Crystal record: LiNa2AgI4 (I-42m)

This crystal was built from LiAg3I4 (I-42m) by replacing 66.7% of the Ag by Na in an ordered pattern.

The geometry is from r2SCAN (our DFT code, 500 eV cutoff) under symmetry constraints. Single-point runs followed with G0W0@PBEsol (VASP). Values from PBEsol (our DFT code) follow a separate relaxation.

Computing times, on virtual CPUs of a shared Intel Xeon server
Method | k-points | One run
r2SCAN (our DFT code) | 5×5×5 | 4.2 min on 1 CPU
PBEsol (our DFT code) | 5×5×5 | 2.7 min on 1 CPU
MS-B86bl (VASP) | 5×5×5 | not given
HSE06 (our DFT code) | 3×3×3 | 2.3 min on 2 CPUs
DD-RSH-CAM (VASP) | 3×3×3 | not given
G0W0@PBEsol (VASP) | 3×3×3 | not given
evGW0@r2SCAN (VASP) | 2×2×2 | not given
One run is the wall time to compute the 8-atom cell from scratch, at fixed geometry with those k-points, plus any analysis of its bands, orbitals and charges, which differs between methods. One run of DD-RSH-CAM (VASP) leaves out the run for its permittivity.

The G0W0@PBEsol gap is rough, as its basis and k-mesh aren't fully converged. Spin-orbit coupling is left out of the properties listed below, though the crystal holds I. The formation energy's elemental references include the I2 molecule.

Property | r2SCAN | G0W0@PBEsol | PBEsol
Band gap (eV) | 3.58 | 4.83 | 2.96
Formation energy (eV/atom) | −1.235 | n/a | −1.089
Volume per atom (Å³) | 38.94 | n/a | 37.74
Mean static permittivity | 4.7 | n/a | 5.0
Bulk modulus (GPa) | n/a | n/a | 15

In r2SCAN the gap is nearly direct; the valence edge is mainly I p and Ag d. The self-consistent evGW0@r2SCAN in the program VASP gives a band gap of 5.39 eV.

At 0 K, r2SCAN finds no imaginary vibration at the zone centre. Its r2SCAN energy of mixing from LiAg3I4 and LiNa3I4 in the I-42m structure is +7 meV/atom.

The crystal is tetragonal (I-42m). Its primitive cell in POSCAR format:
LiNa2AgI4
1.0
-3.351 -3.351 6.9357
3.351 3.351 6.9357
-3.351 3.351 -6.9357
Li Ag Na I
1 1 2 4
Direct
0 0 0
0.5 0.5 0
0.25 0.75 0.5
0.75 0.25 0.5
0.8668 0.3571 0
0.6429 0.6429 0.5097
0.3571 0.8668 0
0.1332 0.1332 0.4903